Relaxed structures: AuAg

Films of AuAg with (101) faces were cut to different thicknesses. Each has the bulk's composition, and bare surfaces. Indices refer to the conventional cell of the ordered crystal (P4/mmm). On the cubic axes of the simpler crystal in which Ag and Au aren't told apart, (101) is of the type {111}. The in-plane lattice was held at the bulk's, and all atoms relaxed.

AuAg (P4/mmm), relaxed in PBE (Quantum ESPRESSO):
{"group": "P4/mmm", "cell": {"a": 2.945, "c": 4.11}, "sites": [["Ag", "1a", 0, 0, 0], ["Au", "1d", 0.5, 0.5, 0.5]]}

The (101) surface of AuAg (P4/mmm), 7.2 Å film, relaxed in PBE (Quantum ESPRESSO):
6
Lattice="5.0561 0 0 0 2.945 0 0 0 17.7863" pbc="T T F"
Ag 3.491 0 6.489
Au 0.972 1.473 6.517
Ag 1.787 0 8.893
Au 4.315 1.473 8.893
Ag 0.082 0 11.298
Au 2.601 1.473 11.269

The (101) surface of AuAg (P4/mmm), 9.6 Å film, relaxed in PBE (Quantum ESPRESSO):
8
Lattice="5.0561 0 0 0 2.945 0 0 0 20.1795" pbc="T T F"
Ag 3.513 0 6.474
Au 0.997 1.473 6.504
Ag 1.819 0 8.9
Au 4.341 1.473 8.903
Ag 0.119 0 11.279
Au 2.653 1.473 11.276
Ag 3.481 0 13.706
Au 0.942 1.473 13.676

The (101) surface of AuAg (P4/mmm), 12.0 Å film, relaxed in PBE (Quantum ESPRESSO):
10
Lattice="5.0561 0 0 0 2.945 0 0 0 22.5727" pbc="T T F"
Ag 3.495 0 6.481
Au 0.974 1.473 6.529
Ag 1.814 0 8.904
Au 4.33 1.473 8.909
Ag 0.152 0 11.286
Au 2.68 1.473 11.286
Ag 3.546 0 13.669
Au 1.03 1.473 13.664
Au 4.385 1.473 16.044
Ag 1.864 0 16.092

The (101) surface of AuAg (P4/mmm), 14.4 Å film, relaxed in PBE (Quantum ESPRESSO):
12
Lattice="5.0561 0 0 0 2.945 0 0 0 24.9659" pbc="T T F"
Ag 3.497 0 6.467
Au 0.975 1.473 6.504
Ag 1.807 0 8.889
Au 4.32 1.473 8.91
Ag 0.154 0 11.284
Au 2.675 1.473 11.286
Ag 3.571 0 13.682
Au 1.05 1.473 13.679
Ag 1.918 0 16.076
Au 4.461 1.473 16.056
Ag 0.228 0 18.499
Au 2.75 1.473 18.462
